Orthorhombic Ge3Si11 from first principles

The starting structure is that of Si (Fd-3m), with 3/14 of the Si replaced by Ge in one ordered arrangement.

Structure relaxed by PBEsol in the program VASP. Relaxed separately: the machine-learned potential PET-OMat-S.

Computing times, on virtual CPUs of a shared server
Method | k-points | One run
PBEsol (VASP) | 7×7×7 | 2.7 min on 4 CPUs
SCAN (VASP) | 7×7×7 | 29 min on 2 CPUs
PET-OMat-S | n/a | under 1 s on 1 CPU
One run is the wall time to compute the 14-atom cell from scratch, at fixed geometry with those k-points, plus any analysis of its bands, orbitals and charges, which differs between methods.

Property | Method and value
Formation energy (eV/atom) | PBEsol gives 0.009, PET-OMat-S gives 0.013
Bulk modulus (GPa) | PET-OMat-S gives 81

At 0 K, PET-OMat-S finds no imaginary vibration in a supercell of 56 atoms.

The crystal is orthorhombic (Imm2). Its primitive cell in POSCAR format:
Ge3Si11
1.0
0 -3.8764 0
-3.8764 0 0
1.9382 -1.9382 -19.156
Si Ge
11 3
Direct
0.9287 0.0713 0.1426
0.8206 0.6794 0.3588
0.3557 0.6443 0.2887
0.2502 0.2498 0.4996
0.7854 0.2146 0.4292
0.6798 0.8202 0.6405
0.215 0.785 0.5701
0.6447 0.3553 0.7106
0.0718 0.9282 0.8565
0.9638 0.5362 0.0725
0.4988 0.5012 0.0023
0.3922 0.1078 0.2157
0.1081 0.3919 0.7837
0.5354 0.9646 0.9292